Relaxed structures: Sr2Cu2CoO2S2

In Sr2Cu2CoO2S2, every Cu atom was replaced by Li, Ag or Au. Each began in the structure of Sr2Cu2CoO2S2, and the atoms and the lattice relaxed within its symmetry.

Sr2Cu2CoO2S2 (I4/mmm), spin-polarized, relaxed in optB88-vdW (VASP):
{"group": "I4/mmm", "cell": {"a": 3.858, "c": 18.87}, "sites": [["Co", "2a", 0, 0, 0], ["Cu", "4d", 0, 0.5, 0.25], ["O", "4c", 0, 0.5, 0], ["S", "4e", 0, 0, 0.1721], ["Sr", "4e", 0, 0, 0.407]]}

Sr2Cu2CoO2S2 (I4/mmm), spin-polarized, relaxed in r2SCAN (our DFT code) (doubtful: the run may have ended in a false, metastable or unconverged electronic or spin state):
{"group": "I4/mmm", "cell": {"a": 3.903, "c": 18.47}, "sites": [["Co", "2a", 0, 0, 0], ["Cu", "4d", 0, 0.5, 0.25], ["O", "4c", 0, 0.5, 0], ["S", "4e", 0, 0, 0.1742], ["Sr", "4e", 0, 0, 0.4076]]}

Sr2Cu2CoO2S2 (I4/mmm), spin-polarized, relaxed in vdW-DF (SIESTA):
{"group": "I4/mmm", "cell": {"a": 3.97, "c": 19.153}, "sites": [["Co", "2a", 0, 0, 0], ["Cu", "4d", 0, 0.5, 0.25], ["O", "4c", 0, 0.5, 0], ["S", "4e", 0, 0, 0.1712], ["Sr", "4e", 0, 0, 0.4081]]}

Sr2Ag2CoO2S2 (I4/mmm), spin-polarized, relaxed in r2SCAN (our DFT code):
{"group": "I4/mmm", "cell": {"a": 4.032, "c": 18.948}, "sites": [["Ag", "4d", 0, 0.5, 0.25], ["Co", "2a", 0, 0, 0], ["O", "4c", 0, 0.5, 0], ["S", "4e", 0, 0, 0.1556], ["Sr", "4e", 0, 0, 0.4142]]}

Sr2Au2CoO2S2 (I4/mmm), spin-polarized, unstable to distortion according to a learned potential, relaxed in optB88-vdW (VASP):
{"group": "I4/mmm", "cell": {"a": 3.981, "c": 19.248}, "sites": [["Au", "4d", 0, 0.5, 0.25], ["Co", "2a", 0, 0, 0], ["O", "4c", 0, 0.5, 0], ["S", "4e", 0, 0, 0.1413], ["Sr", "4e", 0, 0, 0.4112]]}

Sr2Au2CoO2S2 (I4/mmm), spin-polarized, unstable to distortion according to a learned potential, relaxed in r2SCAN (our DFT code):
{"group": "I4/mmm", "cell": {"a": 4.022, "c": 18.891}, "sites": [["Au", "4d", 0, 0.5, 0.25], ["Co", "2a", 0, 0, 0], ["O", "4c", 0, 0.5, 0], ["S", "4e", 0, 0, 0.1495], ["Sr", "4e", 0, 0, 0.4124]]}

Sr2Au2CoO2S2 (I4/mmm), spin-polarized, unstable to distortion according to a learned potential, relaxed in HSE06 (our DFT code) (doubtful):
{"group": "I4/mmm", "cell": {"a": 4.061, "c": 18.73}, "sites": [["Au", "4d", 0, 0.5, 0.25], ["Co", "2a", 0, 0, 0], ["O", "4c", 0, 0.5, 0], ["S", "4e", 0, 0, 0.1542], ["Sr", "4e", 0, 0, 0.4135]]}

Sr2Au2CoO2S2 (I4/mmm), spin-polarized, unstable to distortion according to a learned potential, relaxed in HISS (our DFT code) (doubtful):
{"group": "I4/mmm", "cell": {"a": 4.054, "c": 18.732}, "sites": [["Au", "4d", 0, 0.5, 0.25], ["Co", "2a", 0, 0, 0], ["O", "4c", 0, 0.5, 0], ["S", "4e", 0, 0, 0.1551], ["Sr", "4e", 0, 0, 0.4141]]}

Sr2Au2CoO2S2 (I4/mmm), spin-polarized, unstable to distortion according to a learned potential, relaxed in vdW-DF (SIESTA):
{"group": "I4/mmm", "cell": {"a": 4.077, "c": 19.7}, "sites": [["Au", "4d", 0, 0.5, 0.25], ["Co", "2a", 0, 0, 0], ["O", "4c", 0, 0.5, 0], ["S", "4e", 0, 0, 0.1409], ["Sr", "4e", 0, 0, 0.4118]]}
